Computed properties of Ge3Pb3C2 (R3m)

This crystal was modelled from Ge3Si3C2 (R3m; itself made from Si by substitution) by replacing Si by Pb.

Structure relaxed by PBE in the program VASP. Relaxed separately: the machine-learned potential PET-OMat-S.

Computing times, on virtual CPUs of a shared server
Method | k-points | One run
PBE (VASP) | 11×11×11 | 3.4 min on 8 CPUs
PET-OMat-S | n/a | under 1 s on 1 CPU
One run is the wall time to compute the 8-atom cell from scratch, at fixed geometry with those k-points, plus any analysis of its bands, orbitals and charges, which differs between methods.

An atom moved by 1.3 Å as the cell relaxed, so its bonds may not be those that it was built with. The cell's proportions changed by 36% as it relaxed. The density of states is a broadened average over interpolated bands, and can be 20% or more from the value at the Fermi level itself. The formation energy's elemental references include diamond-cubic C.

Trigonal, R3m (No. 160, hexagonal axes), with a = 3.548 Å, c = 48.779 Å
C 3a (0, 0, 0.4124), 3a (0, 0, 0.6927)
Pb 3a (0, 0, 0.1631), 3a (0, 0, 0.8993), 3a (0, 0, 0.0995)
Ge 3a (0, 0, 0.9579), 3a (0, 0, 0.6522), 3a (0, 0, 0.3729)

Formation energy (eV/atom): PBE gives 0.575, PET-OMat-S gives 0.585
Volume per atom (Å³): PBE gives 22.15, PET-OMat-S gives 22.13
Density of states at E_F (states/eV per atom): PBE gives 0.26

It has no band gap in PBE, and the states at the Fermi level are mainly Pb p and Ge p.

At 0 K, PET-OMat-S finds a vibration that is very soft or unstable. In PBE it is unstable against its elements.